Relaxed structures: SnS2

In SnS2, one S atom in 16 was replaced by Cl or Br. All runs used one cell of 24 atoms, in which the atoms and the lattice relaxed.

Cl substituting for S in SnS2 (I41/amd), 1 in 16, relaxed in PBE (Quantum ESPRESSO) (doubtful):
24
Lattice="5.314 5.314 0 5.2736 -5.2736 0.0396 -0.0397 0.0397 -10.5844" pbc="T T T"
S 3.961 -3.961 -9.211
Sn 3.937 -1.401 -9.223
S 1.336 -1.336 -9.225
S 6.514 -1.2 -9.241
Cl 3.925 1.389 -9.208
Sn 6.715 1.377 -9.223
Sn 1.285 -1.285 -6.595
S 3.906 -1.313 -6.64
S 6.627 1.408 -6.64
Sn 3.935 -3.935 -6.545
S 6.537 -3.948 -6.548
S 9.262 -1.223 -6.548
S 1.257 -1.257 -3.989
S 3.925 1.389 -4.019
S 3.945 -3.945 -3.941
Sn 6.562 -3.917 -3.943
S 6.616 -1.302 -3.896
Sn 9.231 -1.248 -3.943
Sn 3.963 1.351 -1.477
S 1.365 1.368 -1.351
S 3.946 3.949 -1.351
Sn 6.613 -1.299 -1.294
S 3.988 -1.243 -1.223
S 6.557 1.326 -1.223

Br substituting for S in SnS2 (I41/amd), 1 in 16, relaxed in PBE (Quantum ESPRESSO):
24
Lattice="5.3287 5.3287 0 5.2806 -5.2806 0.0498 -0.0498 0.0498 -10.622" pbc="T T T"
Sn 3.941 -1.406 -9.252
S 6.522 -1.193 -9.289
Sn 6.734 1.388 -9.252
S 3.967 -3.967 -9.232
S 1.34 -1.34 -9.242
Br 3.828 1.501 -9.159
S 3.909 -1.324 -6.657
S 6.653 1.419 -6.657
Sn 3.939 -3.939 -6.556
Sn 1.291 -1.291 -6.61
S 1.261 1.32 -6.604
S 4.008 4.068 -6.604
S 3.949 -3.949 -3.954
S 1.256 -1.256 -4.009
S 3.93 1.399 -4.035
Sn 6.569 -3.918 -3.949
S 6.627 -1.298 -3.905
Sn 9.246 -1.24 -3.949
Sn 3.97 1.359 -1.49
S 6.642 -3.897 -1.326
Sn 6.622 -1.293 -1.307
S 9.225 -1.314 -1.326
S 4.006 -1.245 -1.226
S 6.574 1.323 -1.226
